Relaxed structures: YMo2Si2C

One point defect at a time was put into YMo2Si2C: Y vacancy; Y interstitial. The perfect cell has 48 atoms. Its lattice was held, and the atoms relaxed.

YMo2Si2C (P4/mmm), relaxed in PBEsol:
{"group": "P4/mmm", "cell": {"a": 4.176, "c": 5.251}, "sites": [["C", "1b", 0, 0, 0.5], ["Mo", "2e", 0, 0.5, 0.5], ["Si", "2h", 0.5, 0.5, 0.2216], ["Y", "1a", 0, 0, 0]]}

YMo2Si2C (P4/mmm), relaxed in r2SCAN+D3(BJ)-ATM:
{"group": "P4/mmm", "cell": {"a": 4.191, "c": 5.271}, "sites": [["C", "1b", 0, 0, 0.5], ["Mo", "2e", 0, 0.5, 0.5], ["Si", "2h", 0.5, 0.5, 0.2207], ["Y", "1a", 0, 0, 0]]}

A neutral Y vacancy in YMo2Si2C (P4/mmm), 48-atom cell, relaxed in r2SCAN:
{"group": "I4/mmm", "cell": {"a": 11.884, "c": 10.578}, "sites": [["C", "4d", 0, 0.5, 0.25], ["C", "4e", 0, 0, 0.2516], ["C", "8f", 0.25, 0.25, 0.25], ["Mo", "16k", 0.1251, 0.3749, 0.25], ["Mo", "16m", 0.1242, 0.1242, 0.2507], ["Si", "16n", 0, 0.248, 0.1104], ["Si", "16n", 0, 0.2507, 0.3894], ["Y", "2b", 0, 0, 0.5], ["Y", "4c", 0, 0.5, 0], ["Y", "8h", 0.2493, 0.2493, 0.5]]}

A neutral Y vacancy in YMo2Si2C (P4/mmm), 48-atom cell, relaxed in PBEsol:
{"group": "I4/mmm", "cell": {"a": 11.812, "c": 10.501}, "sites": [["C", "4d", 0, 0.5, 0.25], ["C", "4e", 0, 0, 0.2501], ["C", "8f", 0.25, 0.25, 0.25], ["Mo", "16k", 0.1251, 0.3749, 0.25], ["Mo", "16m", 0.1242, 0.1242, 0.2513], ["Si", "16n", 0, 0.248, 0.1107], ["Si", "16n", 0, 0.2508, 0.3892], ["Y", "2b", 0, 0, 0.5], ["Y", "4c", 0, 0.5, 0], ["Y", "8h", 0.2488, 0.2488, 0.5]]}

A neutral Y vacancy in YMo2Si2C (P4/mmm), 48-atom cell, relaxed in r2SCAN+D3(BJ)-ATM:
{"group": "I4/mmm", "cell": {"a": 11.855, "c": 10.542}, "sites": [["C", "4d", 0, 0.5, 0.25], ["C", "4e", 0, 0, 0.2507], ["C", "8f", 0.25, 0.25, 0.25], ["Mo", "16k", 0.1252, 0.3748, 0.25], ["Mo", "16m", 0.1242, 0.1242, 0.2506], ["Si", "16n", 0, 0.248, 0.1103], ["Si", "16n", 0, 0.2506, 0.3895], ["Y", "2b", 0, 0, 0.5], ["Y", "4c", 0, 0.5, 0], ["Y", "8h", 0.2493, 0.2493, 0.5]]}

A neutral Y interstitial in YMo2Si2C (P4/mmm), 48-atom cell, relaxed in r2SCAN:
{"group": "Fmm2", "cell": {"a": 16.807, "b": 16.807, "c": 10.578}, "sites": [["C", "8c", 0, 0.1133, 0.8963], ["C", "8c", 0, 0.1286, 0.3752], ["C", "16e", 0.2493, 0.1257, 0.3713], ["Mo", "4a", 0, 0, 0.3591], ["Mo", "4a", 0, 0, 0.8097], ["Mo", "8b", 0.25, 0.25, 0.3757], ["Mo", "8c", 0, 0.2495, 0.8826], ["Mo", "8d", 0.2462, 0, 0.3655], ["Mo", "16e", 0.124, 0.1209, 0.8843], ["Mo", "16e", 0.1267, 0.1271, 0.3769], ["Si", "8d", 0.1244, 0, 0.5071], ["Si", "8d", 0.1249, 0, 0.2373], ["Si", "8d", 0.1311, 0, 0.7262], ["Si", "8d", 0.1534, 0, 0.0235], ["Si", "16e", 0.1252, 0.2432, 0.7412], ["Si", "16e", 0.1266, 0.2488, 0.0173], ["Y", "4a", 0, 0, 0.0476], ["Y", "8c", 0, 0.1293, 0.6188], ["Y", "8c", 0, 0.1579, 0.1421], ["Y", "16e", 0.2467, 0.1304, 0.6246]]}

A neutral Y interstitial in YMo2Si2C (P4/mmm), 48-atom cell, relaxed in PBEsol:
{"group": "Fmm2", "cell": {"a": 16.705, "b": 16.705, "c": 10.501}, "sites": [["C", "8c", 0, 0.1137, 0.8947], ["C", "8c", 0, 0.1286, 0.3759], ["C", "16e", 0.2494, 0.1255, 0.3715], ["Mo", "4a", 0, 0, 0.3602], ["Mo", "4a", 0, 0, 0.8078], ["Mo", "8b", 0.25, 0.25, 0.3761], ["Mo", "8c", 0, 0.248, 0.8829], ["Mo", "8d", 0.2456, 0, 0.3645], ["Mo", "16e", 0.1242, 0.1205, 0.884], ["Mo", "16e", 0.126, 0.1271, 0.3769], ["Si", "8d", 0.1239, 0, 0.5075], ["Si", "8d", 0.124, 0, 0.2369], ["Si", "8d", 0.1325, 0, 0.7266], ["Si", "8d", 0.1542, 0, 0.0234], ["Si", "16e", 0.1253, 0.2434, 0.7415], ["Si", "16e", 0.1266, 0.2486, 0.0173], ["Y", "4a", 0, 0, 0.0465], ["Y", "8c", 0, 0.1305, 0.6187], ["Y", "8c", 0, 0.1571, 0.143], ["Y", "16e", 0.2468, 0.1305, 0.6248]]}

A neutral Y interstitial in YMo2Si2C (P4/mmm), 48-atom cell, relaxed in r2SCAN+D3(BJ)-ATM:
{"group": "Fmm2", "cell": {"a": 16.766, "b": 16.766, "c": 10.542}, "sites": [["C", "8c", 0, 0.1134, 0.8962], ["C", "8c", 0, 0.1286, 0.3753], ["C", "16e", 0.2493, 0.1257, 0.3712], ["Mo", "4a", 0, 0, 0.3592], ["Mo", "4a", 0, 0, 0.8093], ["Mo", "8b", 0.25, 0.25, 0.3757], ["Mo", "8c", 0, 0.2493, 0.8826], ["Mo", "8d", 0.2462, 0, 0.3654], ["Mo", "16e", 0.124, 0.1209, 0.8843], ["Mo", "16e", 0.1266, 0.1271, 0.377], ["Si", "8d", 0.1243, 0, 0.5073], ["Si", "8d", 0.1248, 0, 0.2372], ["Si", "8d", 0.1313, 0, 0.7262], ["Si", "8d", 0.1534, 0, 0.0235], ["Si", "16e", 0.1252, 0.2432, 0.741], ["Si", "16e", 0.1266, 0.2488, 0.0174], ["Y", "4a", 0, 0, 0.0476], ["Y", "8c", 0, 0.1294, 0.6192], ["Y", "8c", 0, 0.1577, 0.1419], ["Y", "16e", 0.2468, 0.1303, 0.6246]]}
